Relaxed structures: Ag2NiSn

In Ag2NiSn, every Ag atom was replaced by Cu, Pd or Au. Each began in the structure of Ag2NiSn, and the atoms and the lattice relaxed within its symmetry.

Ag2NiSn (P4/nmm), relaxed in BEEF-vdW (VASP):
{"group": "P4/nmm", "origin": 2, "cell": {"a": 4.309, "c": 7.614}, "sites": [["Ag", "2b", 0.25, 0.75, 0.5], ["Ag", "2c", 0.25, 0.25, 0.7699], ["Ni", "2a", 0.25, 0.75, 0], ["Sn", "2c", 0.25, 0.25, 0.2036]]}

Ag2NiSn (P4/nmm), relaxed in r2SCAN (our DFT code):
{"group": "P4/nmm", "origin": 2, "cell": {"a": 4.215, "c": 7.476}, "sites": [["Ag", "2b", 0.25, 0.75, 0.5], ["Ag", "2c", 0.25, 0.25, 0.7697], ["Ni", "2a", 0.25, 0.75, 0], ["Sn", "2c", 0.25, 0.25, 0.2051]]}

Ag2NiSn (P4/nmm), relaxed in HSE06 (our DFT code) (doubtful: it relaxed to a cell whose proportions differ from the given one's by over 8%):
{"group": "P4/nmm", "origin": 2, "cell": {"a": 4.332, "c": 7.109}, "sites": [["Ag", "2b", 0.25, 0.75, 0.5], ["Ag", "2c", 0.25, 0.25, 0.7708], ["Ni", "2a", 0.25, 0.75, 0], ["Sn", "2c", 0.25, 0.25, 0.2024]]}

Ag2NiSn (P4/nmm), relaxed in HSE12 (our DFT code) (doubtful: it relaxed to a cell whose proportions differ from the given one's by over 8%):
{"group": "P4/nmm", "origin": 2, "cell": {"a": 4.331, "c": 7.08}, "sites": [["Ag", "2b", 0.25, 0.75, 0.5], ["Ag", "2c", 0.25, 0.25, 0.771], ["Ni", "2a", 0.25, 0.75, 0], ["Sn", "2c", 0.25, 0.25, 0.2016]]}

Ag2NiSn (P4/nmm), relaxed in vdW-DF-C09 (SIESTA):
{"group": "P4/nmm", "origin": 2, "cell": {"a": 4.246, "c": 7.323}, "sites": [["Ag", "2b", 0.25, 0.75, 0.5], ["Ag", "2c", 0.25, 0.25, 0.7683], ["Ni", "2a", 0.25, 0.75, 0], ["Sn", "2c", 0.25, 0.25, 0.2093]]}

Cu2NiSn (P4/nmm), relaxed in r2SCAN (our DFT code):
{"group": "P4/nmm", "origin": 2, "cell": {"a": 3.904, "c": 7.077}, "sites": [["Cu", "2b", 0.25, 0.75, 0.5], ["Cu", "2c", 0.25, 0.25, 0.7547], ["Ni", "2a", 0.25, 0.75, 0], ["Sn", "2c", 0.25, 0.25, 0.2366]]}

Cu2NiSn (P4/nmm), relaxed in vdW-DF-C09 (SIESTA) (doubtful: it relaxed to a cell whose proportions differ from the given one's by over 8%):
{"group": "P4/nmm", "origin": 2, "cell": {"a": 4.024, "c": 6.718}, "sites": [["Cu", "2b", 0.25, 0.75, 0.5], ["Cu", "2c", 0.25, 0.25, 0.752], ["Ni", "2a", 0.25, 0.75, 0], ["Sn", "2c", 0.25, 0.25, 0.2369]]}

Pd2NiSn (P4/nmm), relaxed in r2SCAN (our DFT code):
{"group": "P4/nmm", "origin": 2, "cell": {"a": 4.05, "c": 7.26}, "sites": [["Ni", "2a", 0.25, 0.75, 0], ["Pd", "2b", 0.25, 0.75, 0.5], ["Pd", "2c", 0.25, 0.25, 0.7716], ["Sn", "2c", 0.25, 0.25, 0.2347]]}

Pd2NiSn (P4/nmm), relaxed in HSE06 (our DFT code):
{"group": "P4/nmm", "origin": 2, "cell": {"a": 4.054, "c": 7.217}, "sites": [["Ni", "2a", 0.25, 0.75, 0], ["Pd", "2b", 0.25, 0.75, 0.5], ["Pd", "2c", 0.25, 0.25, 0.7706], ["Sn", "2c", 0.25, 0.25, 0.2321]]}

Pd2NiSn (P4/nmm), relaxed in HSE12 (our DFT code):
{"group": "P4/nmm", "origin": 2, "cell": {"a": 4.055, "c": 7.175}, "sites": [["Ni", "2a", 0.25, 0.75, 0], ["Pd", "2b", 0.25, 0.75, 0.5], ["Pd", "2c", 0.25, 0.25, 0.7705], ["Sn", "2c", 0.25, 0.25, 0.2309]]}

Pd2NiSn (P4/nmm), relaxed in vdW-DF-C09 (SIESTA):
{"group": "P4/nmm", "origin": 2, "cell": {"a": 4.051, "c": 7.217}, "sites": [["Ni", "2a", 0.25, 0.75, 0], ["Pd", "2b", 0.25, 0.75, 0.5], ["Pd", "2c", 0.25, 0.25, 0.7691], ["Sn", "2c", 0.25, 0.25, 0.2355]]}

Au2NiSn (P4/nmm), relaxed in BEEF-vdW (VASP):
{"group": "P4/nmm", "origin": 2, "cell": {"a": 4.17, "c": 8.175}, "sites": [["Au", "2b", 0.25, 0.75, 0.5], ["Au", "2c", 0.25, 0.25, 0.776], ["Ni", "2a", 0.25, 0.75, 0], ["Sn", "2c", 0.25, 0.25, 0.2077]]}

Au2NiSn (P4/nmm), relaxed in r2SCAN (our DFT code):
{"group": "P4/nmm", "origin": 2, "cell": {"a": 4.081, "c": 8.019}, "sites": [["Au", "2b", 0.25, 0.75, 0.5], ["Au", "2c", 0.25, 0.25, 0.7763], ["Ni", "2a", 0.25, 0.75, 0], ["Sn", "2c", 0.25, 0.25, 0.2088]]}

Au2NiSn (P4/nmm), relaxed in HSE12 (our DFT code) (doubtful: it relaxed to a cell whose proportions differ from the given one's by over 8%):
{"group": "P4/nmm", "origin": 2, "cell": {"a": 4.259, "c": 7.272}, "sites": [["Au", "2b", 0.25, 0.75, 0.5], ["Au", "2c", 0.25, 0.25, 0.7745], ["Ni", "2a", 0.25, 0.75, 0], ["Sn", "2c", 0.25, 0.25, 0.2073]]}

Au2NiSn (P4/nmm), relaxed in vdW-DF-C09 (SIESTA):
{"group": "P4/nmm", "origin": 2, "cell": {"a": 4.124, "c": 7.882}, "sites": [["Au", "2b", 0.25, 0.75, 0.5], ["Au", "2c", 0.25, 0.25, 0.7764], ["Ni", "2a", 0.25, 0.75, 0], ["Sn", "2c", 0.25, 0.25, 0.2118]]}

Cu2NiSn (P4/nmm), held on the lattice of Ag2NiSn, relaxed in PBEsol (our DFT code):
{"group": "P4/nmm", "origin": 2, "cell": {"a": 4.155, "c": 7.481}, "sites": [["Cu", "2b", 0.25, 0.75, 0.5], ["Cu", "2c", 0.25, 0.25, 0.769], ["Ni", "2a", 0.25, 0.75, 0], ["Sn", "2c", 0.25, 0.25, 0.2284]]}

Cu2NiSn (P4/nmm), held on the lattice of Ag2NiSn, relaxed in r2SCAN (our DFT code):
{"group": "P4/nmm", "origin": 2, "cell": {"a": 4.216, "c": 7.476}, "sites": [["Cu", "2b", 0.25, 0.75, 0.5], ["Cu", "2c", 0.25, 0.25, 0.7762], ["Ni", "2a", 0.25, 0.75, 0], ["Sn", "2c", 0.25, 0.25, 0.2267]]}

Cu2NiSn (P4/nmm), held on the lattice of Ag2NiSn, relaxed in HSE06 (our DFT code) (doubtful: it relaxed to a cell whose proportions differ from the given one's by over 8%):
{"group": "P4/nmm", "origin": 2, "cell": {"a": 4.331, "c": 7.109}, "sites": [["Cu", "2b", 0.25, 0.75, 0.5], ["Cu", "2c", 0.25, 0.25, 0.775], ["Ni", "2a", 0.25, 0.75, 0], ["Sn", "2c", 0.25, 0.25, 0.2182]]}

Cu2NiSn (P4/nmm), held on the lattice of Ag2NiSn, relaxed in HSE12 (our DFT code) (doubtful: it relaxed to a cell whose proportions differ from the given one's by over 8%):
{"group": "P4/nmm", "origin": 2, "cell": {"a": 4.33, "c": 7.082}, "sites": [["Cu", "2b", 0.25, 0.75, 0.5], ["Cu", "2c", 0.25, 0.25, 0.7766], ["Ni", "2a", 0.25, 0.75, 0], ["Sn", "2c", 0.25, 0.25, 0.2161]]}

Cu2NiSn (P4/nmm), held on the lattice of Ag2NiSn, relaxed in vdW-DF-C09 (SIESTA):
{"group": "P4/nmm", "origin": 2, "cell": {"a": 4.246, "c": 7.324}, "sites": [["Cu", "2b", 0.25, 0.75, 0.5], ["Cu", "2c", 0.25, 0.25, 0.7635], ["Ni", "2a", 0.25, 0.75, 0], ["Sn", "2c", 0.25, 0.25, 0.2289]]}
